Relaxed structures: RbSnBi

In RbSnBi, one Rb atom in 8 was replaced by Ca or Ba. All runs used one cell of 24 atoms, in which the atoms and the lattice relaxed.

RbSnBi (P63mc), relaxed in HSE06:
{"group": "P6_3mc", "cell": {"a": 4.548, "c": 13.81}, "sites": [["Bi", "2b", "1/3", "2/3", 0.6959], ["Rb", "2b", "1/3", "2/3", 0.9999], ["Sn", "2a", 0, 0, 0.3003]]}

Ca substituting for Rb in RbSnBi (P63mc), 1 in 8, relaxed in r2SCAN:
{"group": "P3m1", "cell": {"a": 9.192, "c": 13.202}, "sites": [["Bi", "1a", 0, 0, 0.3091], ["Bi", "1c", "2/3", "1/3", 0.8063], ["Bi", "3d", 0.1542, 0.3084, 0.8176], ["Bi", "3d", 0.5012, 0.0024, 0.2931], ["Ca", "1a", 0, 0, 0.0131], ["Rb", "1c", "2/3", "1/3", 0.496], ["Rb", "3d", 0.0003, 0.5002, 0.9948], ["Rb", "3d", 0.1723, 0.3447, 0.5011], ["Sn", "1b", "1/3", "2/3", 0.1897], ["Sn", "1b", "1/3", "2/3", 0.7298], ["Sn", "3d", 0.319, 0.1595, 0.1895], ["Sn", "3d", 0.3328, 0.1664, 0.6993]]}

Ca substituting for Rb in RbSnBi (P63mc), 1 in 8, relaxed in PBEsol:
{"group": "P3m1", "cell": {"a": 9.088, "c": 13.046}, "sites": [["Bi", "1a", 0, 0, 0.3104], ["Bi", "1c", "2/3", "1/3", 0.8068], ["Bi", "3d", 0.1532, 0.3065, 0.8186], ["Bi", "3d", 0.5014, 0.0029, 0.2943], ["Ca", "1a", 0, 0, 0.0132], ["Rb", "1c", "2/3", "1/3", 0.4958], ["Rb", "3d", 0.0003, 0.5002, 0.9946], ["Rb", "3d", 0.1727, 0.3454, 0.5013], ["Sn", "1b", "1/3", "2/3", 0.1888], ["Sn", "1b", "1/3", "2/3", 0.7308], ["Sn", "3d", 0.3189, 0.1595, 0.1884], ["Sn", "3d", 0.3332, 0.1666, 0.6975]]}

Ca substituting for Rb in RbSnBi (P63mc), 1 in 8, relaxed in r2SCAN+rVV10:
{"group": "P3m1", "cell": {"a": 9.118, "c": 13.066}, "sites": [["Bi", "1a", 0, 0, 0.311], ["Bi", "1c", "2/3", "1/3", 0.8069], ["Bi", "3d", 0.1544, 0.3088, 0.8181], ["Bi", "3d", 0.5012, 0.0024, 0.2945], ["Ca", "1a", 0, 0, 0.0128], ["Rb", "1c", "2/3", "1/3", 0.4957], ["Rb", "3d", 0.1729, 0.3458, 0.501], ["Rb", "3d", 0.5001, 0.0002, 0.9949], ["Sn", "1b", "1/3", "2/3", 0.1891], ["Sn", "1b", "1/3", "2/3", 0.7281], ["Sn", "3d", 0.3189, 0.1595, 0.1892], ["Sn", "3d", 0.3331, 0.1665, 0.6979]]}

Ca substituting for Rb in RbSnBi (P63mc), 1 in 8, relaxed in HSE06:
{"group": "P3m1", "cell": {"a": 9.139, "c": 13.37}, "sites": [["Bi", "1a", 0, 0, 0.3099], ["Bi", "1c", "2/3", "1/3", 0.8061], ["Bi", "3d", 0.1546, 0.3092, 0.8165], ["Bi", "3d", 0.5012, 0.0025, 0.2917], ["Ca", "1a", 0, 0, 0.0103], ["Rb", "1c", "2/3", "1/3", 0.4961], ["Rb", "3d", 0.0005, 0.5002, 0.9958], ["Rb", "3d", 0.1721, 0.3442, 0.5016], ["Sn", "1b", "1/3", "2/3", 0.19], ["Sn", "1b", "1/3", "2/3", 0.7292], ["Sn", "3d", 0.3165, 0.1583, 0.1904], ["Sn", "3d", 0.3333, 0.1666, 0.7003]]}

Ba substituting for Rb in RbSnBi (P63mc), 1 in 8, relaxed in r2SCAN:
{"group": "P3m1", "cell": {"a": 9.256, "c": 13.323}, "sites": [["Ba", "1a", 0, 0, 0.0028], ["Bi", "1a", 0, 0, 0.3016], ["Bi", "1c", "2/3", "1/3", 0.8071], ["Bi", "3d", 0.1635, 0.3271, 0.8112], ["Bi", "3d", 0.5001, 0.0003, 0.2999], ["Rb", "1c", "2/3", "1/3", 0.4987], ["Rb", "3d", 0.1675, 0.3351, 0.4993], ["Rb", "3d", 0.5003, 0.0005, 0.9978], ["Sn", "1b", "1/3", "2/3", 0.1941], ["Sn", "1b", "1/3", "2/3", 0.7107], ["Sn", "3d", 0.3317, 0.1658, 0.1951], ["Sn", "3d", 0.3328, 0.1664, 0.7019]]}

Ba substituting for Rb in RbSnBi (P63mc), 1 in 8, relaxed in PBEsol:
{"group": "P3m1", "cell": {"a": 9.16, "c": 13.138}, "sites": [["Ba", "1a", 0, 0, 0.0011], ["Bi", "1a", 0, 0, 0.3016], ["Bi", "1c", "2/3", "1/3", 0.8086], ["Bi", "3d", 0.1639, 0.3278, 0.8131], ["Bi", "3d", 0.5004, 0.0007, 0.3005], ["Rb", "1c", "2/3", "1/3", 0.4993], ["Rb", "3d", 0.1674, 0.3348, 0.499], ["Rb", "3d", 0.5004, 0.0008, 0.998], ["Sn", "1b", "1/3", "2/3", 0.1931], ["Sn", "1b", "1/3", "2/3", 0.7096], ["Sn", "3d", 0.3316, 0.1658, 0.1932], ["Sn", "3d", 0.3321, 0.1661, 0.7019]]}

Ba substituting for Rb in RbSnBi (P63mc), 1 in 8, relaxed in r2SCAN+rVV10:
{"group": "P3m1", "cell": {"a": 9.179, "c": 13.187}, "sites": [["Ba", "1a", 0, 0, 0.0021], ["Bi", "1a", 0, 0, 0.3026], ["Bi", "1c", "2/3", "1/3", 0.8082], ["Bi", "3d", 0.1641, 0.3281, 0.8118], ["Bi", "3d", 0.5001, 0.0001, 0.3013], ["Rb", "1c", "2/3", "1/3", 0.4988], ["Rb", "3d", 0.1675, 0.335, 0.4992], ["Rb", "3d", 0.5003, 0.0006, 0.998], ["Sn", "1b", "1/3", "2/3", 0.1934], ["Sn", "1b", "1/3", "2/3", 0.7084], ["Sn", "3d", 0.332, 0.166, 0.1944], ["Sn", "3d", 0.3329, 0.1664, 0.701]]}

Ba substituting for Rb in RbSnBi (P63mc), 1 in 8, relaxed in HSE06:
{"group": "P3m1", "cell": {"a": 9.205, "c": 13.472}, "sites": [["Ba", "1a", 0, 0, 0.0038], ["Bi", "1a", 0, 0, 0.3008], ["Bi", "1c", "2/3", "1/3", 0.8059], ["Bi", "3d", 0.1631, 0.3263, 0.8108], ["Bi", "3d", 0.5001, 0.0002, 0.2987], ["Rb", "1c", "2/3", "1/3", 0.4989], ["Rb", "3d", 0.1677, 0.3353, 0.4997], ["Rb", "3d", 0.5003, 0.0006, 0.998], ["Sn", "1b", "1/3", "2/3", 0.1943], ["Sn", "1b", "1/3", "2/3", 0.712], ["Sn", "3d", 0.3313, 0.1656, 0.1953], ["Sn", "3d", 0.3324, 0.1662, 0.7024]]}
